Relaxed structures: Ta2NbN3

In Ta2NbN3, one N atom in 15 (next to 2 Nb and 4 Ta) was replaced by C, O or Cl. All runs used one cell of 30 atoms, in which the atoms and the lattice relaxed.

C substituting for N (next to 2 Nb and 4 Ta) in Ta2NbN3 (Amm2), 1 in 15, relaxed in r2SCAN (VASP):
30
Lattice="5.7648 2.9521 0 2.8823 -5.9041 0 2.8824 1.4761 -7.6665" pbc="T T T"
N 5.76 -2.949 -6.831
N 5.761 -0.01 -6.833
N 8.651 0.01 -6.833
N 8.652 2.95 -6.831
C 5.765 2.952 -6.828
Nb 4.323 -2.953 -5.105
Nb 7.209 -2.951 -5.105
Nb 4.324 0.001 -5.105
Nb 7.206 0 -5.106
Nb 7.203 2.951 -5.105
N 2.887 -1.481 -4.237
N 5.76 -1.47 -4.237
N 8.647 -1.474 -4.23
N 2.882 1.476 -4.237
N 5.765 1.474 -4.23
Ta 4.324 -4.428 -2.559
Ta 4.324 -1.476 -2.564
Ta 7.206 -1.474 -2.561
Ta 4.323 1.476 -2.559
Ta 7.206 1.474 -2.561
N 2.878 -2.955 -1.71
N 5.765 -2.945 -1.714
N 2.883 -0.007 -1.714
N 5.769 0.003 -1.71
N 5.765 2.952 -1.714
Ta 1.441 -2.952 -0.001
Ta 4.33 -2.956 0
Ta 7.201 -2.953 0
Ta 1.446 0.001 0
Ta 4.318 0.004 0

C substituting for N (next to 2 Nb and 4 Ta) in Ta2NbN3 (Amm2), 1 in 15, relaxed in PBEsol (VASP):
30
Lattice="5.7301 2.9355 0 2.8653 -5.8715 0 2.8651 1.4678 -7.6227" pbc="T T T"
N 5.727 -2.933 -6.788
N 5.726 -0.008 -6.789
N 8.599 0.008 -6.789
C 5.73 2.936 -6.785
N 8.598 2.933 -6.788
Nb 4.297 -2.936 -5.077
Nb 7.165 -2.935 -5.076
Nb 4.298 0 -5.077
Nb 7.163 0 -5.078
Nb 7.161 2.934 -5.076
N 2.87 -1.474 -4.218
N 5.726 -1.462 -4.218
N 8.595 -1.466 -4.212
N 2.865 1.468 -4.218
N 5.73 1.465 -4.212
Ta 4.298 -4.404 -2.544
Ta 4.298 -1.468 -2.549
Ta 7.163 -1.466 -2.547
Ta 4.297 1.468 -2.544
Ta 7.163 1.466 -2.547
N 2.862 -2.938 -1.7
N 5.73 -2.93 -1.703
N 2.865 -0.006 -1.703
N 5.734 0.002 -1.7
N 5.73 2.936 -1.704
Ta 1.433 -2.936 0
Ta 4.302 -2.938 0.001
Ta 7.159 -2.936 0.001
Ta 1.436 0 0.001
Ta 4.293 0.002 0.001

O substituting for N (next to 2 Nb and 4 Ta) in Ta2NbN3 (Amm2), 1 in 15, relaxed in r2SCAN (VASP):
30
Lattice="5.7805 2.9445 0 2.8901 -5.8886 0 2.8902 1.4722 -7.6478" pbc="T T T"
N 5.782 -2.942 -6.822
N 5.781 0.014 -6.825
N 8.67 -0.013 -6.825
O 5.78 2.944 -6.821
N 8.669 2.943 -6.822
Nb 4.334 -2.946 -5.093
Nb 7.211 -2.944 -5.076
Nb 4.336 0.002 -5.093
Nb 7.226 0 -5.094
Nb 7.24 2.944 -5.076
N 2.89 -1.47 -4.225
N 5.781 -1.475 -4.225
N 8.67 -1.478 -4.233
N 2.89 1.472 -4.221
N 5.781 1.479 -4.233
Ta 4.335 -4.416 -2.551
Ta 4.335 -1.472 -2.555
Ta 7.225 -1.472 -2.556
Ta 4.335 1.472 -2.551
Ta 7.226 1.472 -2.556
N 2.891 -2.941 -1.701
N 5.78 -2.949 -1.688
N 2.891 0.005 -1.688
N 5.78 -0.003 -1.701
N 5.78 2.944 -1.698
Ta 1.445 -2.944 -0.001
Ta 4.317 -2.928 -0.011
Ta 7.242 -2.928 -0.01
Ta 1.428 -0.016 -0.01
Ta 4.354 -0.016 -0.011

O substituting for N (next to 2 Nb and 4 Ta) in Ta2NbN3 (Amm2), 1 in 15, relaxed in PBEsol (VASP):
30
Lattice="5.7438 2.9291 0 2.8718 -5.858 0 2.8719 1.4646 -7.6068" pbc="T T T"
N 5.745 -2.927 -6.781
N 5.744 0.012 -6.784
N 8.616 -0.012 -6.784
O 5.744 2.929 -6.781
N 8.614 2.927 -6.781
Nb 4.307 -2.931 -5.066
Nb 7.166 -2.928 -5.051
Nb 4.309 0.002 -5.066
Nb 7.18 0 -5.067
Nb 7.193 2.929 -5.051
N 2.872 -1.462 -4.207
N 5.744 -1.467 -4.207
N 8.616 -1.47 -4.214
N 2.872 1.465 -4.203
N 5.744 1.47 -4.214
Ta 4.308 -4.393 -2.538
Ta 4.308 -1.464 -2.541
Ta 7.179 -1.464 -2.542
Ta 4.308 1.464 -2.538
Ta 7.18 1.465 -2.542
N 2.872 -2.927 -1.692
N 5.743 -2.933 -1.68
N 2.872 0.004 -1.68
N 5.743 -0.002 -1.692
N 5.744 2.929 -1.688
Ta 1.436 -2.929 0
Ta 4.291 -2.914 -0.008
Ta 7.195 -2.915 -0.007
Ta 1.421 -0.014 -0.007
Ta 4.324 -0.015 -0.008

Cl substituting for N (next to 2 Nb and 4 Ta) in Ta2NbN3 (Amm2), 1 in 15, relaxed in r2SCAN (VASP):
30
Lattice="5.8239 2.9697 0 2.9136 -5.9425 0 2.912 1.4848 -7.7285" pbc="T T T"
Ta 4.369 -1.486 -7.728
N 5.817 -2.96 -6.893
N 5.813 0.005 -6.91
N 8.749 -0.008 -6.91
Cl 5.824 2.97 -6.854
N 8.744 2.957 -6.893
Nb 4.361 -2.98 -5.149
Nb 7.219 -2.97 -5.052
Nb 4.377 0.008 -5.149
Nb 7.281 -0.002 -5.149
Nb 7.342 2.967 -5.052
N 2.927 -1.496 -4.266
N 5.811 -1.477 -4.266
N 8.737 -1.494 -4.248
N 2.912 1.485 -4.241
N 5.825 1.491 -4.248
Ta 4.37 -4.453 -2.569
Ta 4.369 -1.486 -2.605
Ta 7.279 -1.475 -2.588
Ta 4.368 1.48 -2.569
Ta 7.282 1.472 -2.588
N 2.908 -2.969 -1.735
N 5.823 -2.957 -1.72
N 2.915 -0.015 -1.72
N 5.83 -0.004 -1.735
N 5.824 2.97 -1.735
Ta 4.307 -2.907 -0.052
Ta 4.431 -0.066 -0.052
Ta 7.334 -2.891 -0.049
Ta 1.404 -0.082 -0.049

Cl substituting for N (next to 2 Nb and 4 Ta) in Ta2NbN3 (Amm2), 1 in 15, relaxed in PBEsol (VASP):
30
Lattice="5.7853 2.9532 0 2.8943 -5.9094 0 2.8927 1.4766 -7.6848" pbc="T T T"
Ta 4.34 -1.478 -7.683
N 5.773 0.006 -6.864
N 8.692 -0.009 -6.864
N 5.784 -2.943 -6.848
N 8.681 2.94 -6.848
Cl 5.785 2.953 -6.812
Nb 4.333 -2.964 -5.121
Nb 4.347 0.008 -5.121
Nb 7.232 -0.002 -5.123
Nb 7.173 -2.953 -5.027
Nb 7.292 2.95 -5.027
N 2.908 -1.489 -4.247
N 5.771 -1.467 -4.247
N 8.679 -1.484 -4.229
N 2.893 1.477 -4.222
N 5.786 1.481 -4.229
Ta 4.341 -4.428 -2.554
Ta 4.34 -1.478 -2.59
Ta 7.231 -1.467 -2.574
Ta 4.339 1.472 -2.554
Ta 7.234 1.464 -2.574
N 2.887 -2.953 -1.726
N 5.785 -2.941 -1.711
N 2.895 -0.016 -1.711
N 5.792 -0.003 -1.726
N 5.785 2.953 -1.728
Ta 4.281 -2.893 -0.049
Ta 7.283 -2.878 -0.046
Ta 1.396 -0.078 -0.046
Ta 4.398 -0.063 -0.049
